Computed properties of Y3Au5 (P-62m)

The starting structure is a calculated one from the Alexandria database (agm005535549).

Method
The geometry is from PBEsol (our DFT code, 420 eV cutoff) under symmetry constraints. Values from the hybrid HSE06 (our DFT code) and the machine-learned potential PET-OMAD-S follow a separate relaxation.

Computing times, on virtual CPUs of a shared AMD EPYC server
Method | k-points | One run
PBEsol (our DFT code) | 6×6×10 | 1.7 min on 1 CPU
r2SCAN (our DFT code) | 6×6×10 | 90 s on 1 CPU
OFR2 (VASP) | 6×6×10 | not given
HSE06 (our DFT code) | 5×5×8 | 81 s on 6 CPUs
PET-OMAD-S | n/a | under 1 s on 1 CPU
One run is the wall time to compute the 8-atom cell from scratch, at fixed geometry with those k-points, plus any analysis of its bands, orbitals and charges, which differs between methods.

HSE06 tends to make a metal's bands too wide and its moments too large, so a GGA is often nearer to measurement. The density of states is a broadened average over interpolated bands, and can be 20% or more from the value at the Fermi level itself.

Structure
The crystal is hexagonal (P-62m). Its primitive cell in JSON:
{"lattice_angstrom": [[7.2799, 0.0, 0.0], [-3.64, 6.3046, 0.0], [0.0, 0.0, 3.7361]], "species": ["Y", "Y", "Y", "Au", "Au", "Au", "Au", "Au"], "fractional": [[0.0, 0.6206, 0.0], [0.6206, 0.0, 0.0], [0.3794, 0.3794, 0.0], [0.6667, 0.3333, 0.5], [0.3333, 0.6667, 0.5], [0.0, 0.2309, 0.5], [0.2309, 0.0, 0.5], [0.7691, 0.7691, 0.5]]}

Properties
Formation energy (eV/atom): PBEsol gives −0.827, HSE06 gives −0.846, PET-OMAD-S gives −0.836
Volume per atom (Å³): PBEsol gives 21.43, HSE06 gives 22.21, PET-OMAD-S gives 21.39
Bulk modulus (GPa): PBEsol gives 105, PET-OMAD-S gives 102
Density of states within 0.4 eV of E_F (states/eV per atom): PBEsol gives 0.61, HSE06 gives 0.49
Shear modulus (GPa): PBEsol gives 36, PET-OMAD-S gives 41
Debye temperature from elasticity (K): PBEsol gives 208, PET-OMAD-S gives 221

It has no band gap in PBEsol. It has none in HSE06 either.

Stability
At 0 K, PBEsol finds no imaginary vibration at the zone centre.